La2CoVSe6 (P4/mmm)

This crystal was built from La2CoVO6 (P4/mmm; itself made from LaVO3 by substitution) by replacing O by Se.

PBEsol: plane-wave DFT (VASP), gave the structure
PBE+U: plane-wave DFT (GPAW; U = 3.3 eV on Co 3d, U = 3.25 eV on V 3d), at the PBEsol geometry

Computing times, on virtual CPUs of a shared server
Method | k-points | One run
PBEsol (VASP) | 5×5×7 | not given
PBE+U (GPAW) | 5×5×7 | 6.8 min on 4 CPUs
One run is the wall time to compute the 10-atom cell from scratch, at fixed geometry with those k-points, plus any analysis of its bands, orbitals and charges, which differs between methods.

A machine-learned potential finds that this structure, once disturbed, distorts and gains at least 218 meV per atom. The density of states is a broadened average over interpolated bands, and can be 20% or more from the value at the Fermi level itself. The spins were started parallel, and another order may lie lower.

Method | Formation energy (eV/atom) | Spin moment per atom (μB) | Volume per atom (Å³) | Density of states at E_F (states/eV per atom)
PBEsol | −0.984 | 0.17 | 21.55 | 0.78
PBE+U | n/a | 0.24 | n/a | 0.35

It has no band gap in PBEsol, and the states at the Fermi level are mainly V d and Se p. Local-orbital PBE in the program CP2K has no result, as it didn't converge within the allowed steps.

data_La2CoVSe6
_symmetry_space_group_name_H-M 'P4/mmm'
_symmetry_Int_Tables_number 123
_cell_length_a 6.682
_cell_length_b 6.682
_cell_length_c 4.827
_cell_angle_alpha 90
_cell_angle_beta 90
_cell_angle_gamma 90
loop_
_atom_site_label
_atom_site_fract_x
_atom_site_fract_y
_atom_site_fract_z
Se1 0.2432 0.2432 0
Se2 0 0 0.5
Se3 0.5 0.5 0.5
V1 0.5 0.5 0
Co1 0 0 0
La1 0 0.5 0.5